Computed properties of ScTiCN (R3m)

The starting structure is that of TiN (Fm-3m), with 1/2 of the Ti replaced by Sc and 1/2 of the N replaced by C in one ordered arrangement.

How was it computed?
The geometry is from PBE (Quantum ESPRESSO, 40 Ry cutoff) under symmetry constraints. Values from the machine-learned potential PET-OMAD-S follow a separate relaxation.

Computing times, on virtual CPUs of a shared server
Method | k-points | One run
PBE (Quantum ESPRESSO) | 13×13×13 | 68 s on 4 CPUs
PET-OMAD-S | n/a | under 1 s on 1 CPU
One run is the wall time to compute the 4-atom cell from scratch, at fixed geometry with those k-points, plus any analysis of its bands, orbitals and charges, which differs between methods.

The density of states is a broadened average over interpolated bands, and can be 20% or more from the value at the Fermi level itself. The formation energy's elemental references include diamond-cubic C.

What does the calculation predict?
Method | Formation energy (eV/atom) | Volume per atom (Å³) | Bulk modulus (GPa) | Density of states at E_F (states/eV per atom)
PBE | −1.280 | 10.86 | n/a | 0.11
PET-OMAD-S | −1.388 | 10.55 | 214 | n/a

It has no band gap in PBE, and the states at the Fermi level are mainly C p, Ti d and Sc d.

What is known of its stability?
At 0 K, PET-OMAD-S finds no imaginary vibration in a supercell of 32 atoms.

Where are the atoms?
The crystal is trigonal (R3m). Its primitive cell in fractional coordinates:
a, b, c = 3.12, 3.12, 5.458 Å; α, β, γ = 106.61°, 90°, 60°
C 0.7433 0.5135 0.7702
N 0.254 0.492 0.238
Sc 0.5016 0.9969 0.4953
Ti 0.0012 0.9977 0.9965